Relaxed structures: CoGe

The outermost plane of Co on both faces of a (100) film of CoGe was replaced by Ni, Pd or Pt. The film has 16 atoms in its cell. They relaxed, at the in-plane lattice that an earlier step gave it.

A (100) film of CoGe, about 11 Å thick, relaxed in PBEsol:
16
Lattice="3.7108 0 0 0 4.8636 0 0 0 23.1682" pbc="T T F"
Co 1.855 2.163 6.561
Ge 1.855 4.63 6.647
Ge 0 2.182 7.879
Co 1.855 3.43 8.694
Co 1.855 0.996 8.763
Ge 0 4.595 9.528
Ge 1.855 2.213 10.822
Co 1.855 4.614 10.969
Co 0 3.14 12.199
Ge 0 0.677 12.346
Ge 1.855 3.159 13.641
Co 0 1.895 14.405
Co 0 4.324 14.474
Ge 1.855 0.708 15.289
Ge 0 3.123 16.521
Co 0 0.727 16.608

A (100) film of CoGe, about 11 Å thick, with Ni for the outermost Co, relaxed in PBEsol:
16
Lattice="3.7108 0 0 0 4.8636 0 0 0 23.047" pbc="T T F"
Ni 1.855 2.146 6.49
Ge 1.855 4.621 6.575
Ge 0 2.17 7.867
Co 1.855 3.429 8.616
Co 1.855 0.985 8.701
Ge 0 4.589 9.46
Ge 1.855 2.219 10.769
Co 1.855 4.62 10.896
Co 0 3.134 12.151
Ge 0 0.671 12.278
Ge 1.855 3.165 13.587
Co 0 1.905 14.346
Co 0 4.325 14.431
Ge 1.855 0.72 15.18
Ge 0 3.133 16.472
Ni 0 0.744 16.557

A (100) film of CoGe, about 11 Å thick, with Pd for the outermost Co, relaxed in PBEsol:
16
Lattice="3.7108 0 0 0 4.8636 0 0 0 23.047" pbc="T T F"
Pd 1.855 2.15 6.3
Ge 1.855 4.603 6.561
Ge 0 2.172 7.952
Co 1.855 3.428 8.615
Co 1.855 0.978 8.695
Ge 0 4.589 9.455
Ge 1.855 2.221 10.779
Co 1.855 4.623 10.886
Co 0 3.131 12.161
Ge 0 0.67 12.268
Ge 1.855 3.165 13.592
Co 0 1.912 14.352
Co 0 4.326 14.432
Ge 1.855 0.718 15.095
Ge 0 3.151 16.486
Pd 0 0.74 16.747

A (100) film of CoGe, about 11 Å thick, with Pt for the outermost Co, relaxed in PBEsol:
16
Lattice="3.7108 0 0 0 4.8636 0 0 0 23.047" pbc="T T F"
Pt 1.855 2.129 6.336
Ge 1.855 4.587 6.452
Ge 0 2.193 7.97
Co 1.855 3.479 8.597
Co 1.855 1.007 8.728
Ge 0 4.614 9.46
Ge 1.855 2.232 10.769
Co 1.855 4.621 10.898
Co 0 3.133 12.149
Ge 0 0.659 12.278
Ge 1.855 3.14 13.587
Co 0 1.883 14.319
Co 0 4.275 14.45
Ge 1.855 0.697 15.077
Ge 0 3.167 16.595
Pt 0 0.761 16.711
